Relaxed structures: Mg6LaIn2

One point defect at a time was put into Mg6LaIn2: In vacancy; La vacancy. The perfect cell has 36 atoms. Its lattice was held, and the atoms relaxed.

Mg6LaIn2 (P4/mmm), relaxed in r2SCAN (VASP):
{"group": "P4/mmm", "cell": {"a": 4.638, "c": 10.396}, "sites": [["In", "2h", 0.5, 0.5, 0.1331], ["La", "1a", 0, 0, 0], ["Mg", "1b", 0, 0, 0.5], ["Mg", "1d", 0.5, 0.5, 0.5], ["Mg", "4i", 0, 0.5, 0.2954]]}

A neutral In vacancy in Mg6LaIn2 (P4/mmm), 36-atom cell, relaxed in r2SCAN (VASP):
{"group": "I4mm", "cell": {"a": 9.275, "c": 20.792}, "sites": [["In", "2a", 0, 0, 0.2127], ["In", "2a", 0, 0, 0.6817], ["In", "2a", 0, 0, 0.8169], ["In", "4b", 0, 0.5, 0.1817], ["In", "4b", 0, 0.5, 0.3159], ["La", "8c", 0.243, 0.243, 0.747], ["Mg", "2a", 0, 0, 0.4985], ["Mg", "2a", 0, 0, 0.9991], ["Mg", "4b", 0, 0.5, 0.4997], ["Mg", "8c", 0.2498, 0.2498, 0.9995], ["Mg", "8d", 0, 0.2389, 0.1077], ["Mg", "8d", 0, 0.2395, 0.3926], ["Mg", "8d", 0, 0.2506, 0.6013], ["Mg", "8d", 0, 0.2513, 0.8972]]}

A neutral In vacancy in Mg6LaIn2 (P4/mmm), 36-atom cell, relaxed in PBEsol (VASP):
{"group": "I4mm", "cell": {"a": 9.193, "c": 20.816}, "sites": [["In", "2a", 0, 0, 0.2261], ["In", "2a", 0, 0, 0.6817], ["In", "2a", 0, 0, 0.8153], ["In", "4b", 0, 0.5, 0.1825], ["In", "4b", 0, 0.5, 0.3147], ["La", "8c", 0.2412, 0.2412, 0.7472], ["Mg", "2a", 0, 0, 0.0001], ["Mg", "2a", 0, 0, 0.4971], ["Mg", "4b", 0, 0.5, 0.499], ["Mg", "8c", 0.2496, 0.2496, 0.9992], ["Mg", "8d", 0, 0.2357, 0.111], ["Mg", "8d", 0, 0.2359, 0.3878], ["Mg", "8d", 0, 0.2511, 0.6017], ["Mg", "8d", 0, 0.2511, 0.8961]]}

A neutral La vacancy in Mg6LaIn2 (P4/mmm), 36-atom cell, relaxed in r2SCAN (VASP):
{"group": "I4/mmm", "cell": {"a": 9.275, "c": 20.792}, "sites": [["In", "16m", 0.2481, 0.2481, 0.4333], ["La", "2b", 0, 0, 0.5], ["La", "4c", 0, 0.5, 0], ["Mg", "4d", 0, 0.5, 0.25], ["Mg", "4e", 0, 0, 0.2497], ["Mg", "8f", 0.25, 0.25, 0.25], ["Mg", "16n", 0, 0.2497, 0.3514], ["Mg", "16n", 0, 0.2498, 0.1466]]}

A neutral La vacancy in Mg6LaIn2 (P4/mmm), 36-atom cell, relaxed in PBEsol (VASP):
{"group": "I4/mmm", "cell": {"a": 9.193, "c": 20.816}, "sites": [["In", "16m", 0.2477, 0.2477, 0.4342], ["La", "2b", 0, 0, 0.5], ["La", "4c", 0, 0.5, 0], ["Mg", "4d", 0, 0.5, 0.25], ["Mg", "4e", 0, 0, 0.2493], ["Mg", "8f", 0.25, 0.25, 0.25], ["Mg", "16n", 0, 0.2498, 0.352], ["Mg", "16n", 0, 0.2504, 0.1457]]}
